Relaxed structures: RuCoGaSi

One point defect at a time was put into RuCoGaSi: Co vacancy; Ru-on-Co antisite. The perfect cell has 32 atoms. Its lattice was held, and the atoms relaxed.

RuCoGaSi (F-43m), relaxed in r2SCAN+rVV10:
{"group": "F-43m", "cell": {"a": 5.753}, "sites": [["Co", "4a", 0, 0, 0], ["Ga", "4d", 0.25, 0.25, 0.75], ["Ru", "4b", 0, 0, 0.5], ["Si", "4c", 0.25, 0.25, 0.25]]}

A neutral Co vacancy in RuCoGaSi (F-43m), 32-atom cell, relaxed in r2SCAN:
{"group": "F-43m", "cell": {"a": 11.533}, "sites": [["Co", "4b", 0, 0, 0.5], ["Co", "24g", 0.0012, 0.25, 0.25], ["Ga", "16e", 0.1181, 0.1181, 0.1181], ["Ga", "16e", 0.1257, 0.1257, 0.6257], ["Ru", "4c", 0.25, 0.25, 0.25], ["Ru", "4d", 0.25, 0.25, 0.75], ["Ru", "24f", 0, 0, 0.2542], ["Si", "16e", 0.1226, 0.1226, 0.8774], ["Si", "16e", 0.1264, 0.1264, 0.3736]]}

A neutral Co vacancy in RuCoGaSi (F-43m), 32-atom cell, relaxed in PBEsol:
{"group": "F-43m", "cell": {"a": 11.526}, "sites": [["Co", "4b", 0, 0, 0.5], ["Co", "24g", 0.0011, 0.25, 0.25], ["Ga", "16e", 0.1183, 0.1183, 0.1183], ["Ga", "16e", 0.1257, 0.1257, 0.6257], ["Ru", "4c", 0.25, 0.25, 0.25], ["Ru", "4d", 0.25, 0.25, 0.75], ["Ru", "24f", 0, 0, 0.2541], ["Si", "16e", 0.1229, 0.1229, 0.8771], ["Si", "16e", 0.1266, 0.1266, 0.3734]]}

A neutral Co vacancy in RuCoGaSi (F-43m), 32-atom cell, relaxed in r2SCAN+rVV10:
{"group": "F-43m", "cell": {"a": 11.505}, "sites": [["Co", "4b", 0, 0, 0.5], ["Co", "24g", 0.0011, 0.25, 0.25], ["Ga", "16e", 0.1181, 0.1181, 0.1181], ["Ga", "16e", 0.1257, 0.1257, 0.6257], ["Ru", "4c", 0.25, 0.25, 0.25], ["Ru", "4d", 0.25, 0.25, 0.75], ["Ru", "24f", 0, 0, 0.2542], ["Si", "16e", 0.1225, 0.1225, 0.8775], ["Si", "16e", 0.1264, 0.1264, 0.3736]]}

A neutral Ru-on-Co antisite in RuCoGaSi (F-43m), 32-atom cell, relaxed in r2SCAN:
{"group": "F-43m", "cell": {"a": 11.533}, "sites": [["Co", "4b", 0, 0, 0.5], ["Co", "24g", 0.0005, 0.25, 0.75], ["Ga", "16e", 0.1251, 0.1251, 0.6251], ["Ga", "16e", 0.1266, 0.1266, 0.1266], ["Ru", "4a", 0, 0, 0], ["Ru", "4c", 0.25, 0.25, 0.25], ["Ru", "4d", 0.25, 0.25, 0.75], ["Ru", "24f", 0, 0, 0.2526], ["Si", "16e", 0.1243, 0.1243, 0.3757], ["Si", "16e", 0.1254, 0.1254, 0.8746]]}

A neutral Ru-on-Co antisite in RuCoGaSi (F-43m), 32-atom cell, relaxed in PBEsol:
{"group": "F-43m", "cell": {"a": 11.526}, "sites": [["Co", "4b", 0, 0, 0.5], ["Co", "24g", 0.0005, 0.25, 0.75], ["Ga", "16e", 0.1251, 0.1251, 0.6251], ["Ga", "16e", 0.1266, 0.1266, 0.1266], ["Ru", "4a", 0, 0, 0], ["Ru", "4c", 0.25, 0.25, 0.25], ["Ru", "4d", 0.25, 0.25, 0.75], ["Ru", "24f", 0, 0, 0.2524], ["Si", "16e", 0.1243, 0.1243, 0.3757], ["Si", "16e", 0.1254, 0.1254, 0.8746]]}

A neutral Ru-on-Co antisite in RuCoGaSi (F-43m), 32-atom cell, relaxed in r2SCAN+rVV10:
{"group": "F-43m", "cell": {"a": 11.505}, "sites": [["Co", "4b", 0, 0, 0.5], ["Co", "24g", 0.0005, 0.25, 0.75], ["Ga", "16e", 0.1251, 0.1251, 0.6251], ["Ga", "16e", 0.1266, 0.1266, 0.1266], ["Ru", "4a", 0, 0, 0], ["Ru", "4c", 0.25, 0.25, 0.25], ["Ru", "4d", 0.25, 0.25, 0.75], ["Ru", "24f", 0, 0, 0.2526], ["Si", "16e", 0.1243, 0.1243, 0.3757], ["Si", "16e", 0.1255, 0.1255, 0.8745]]}
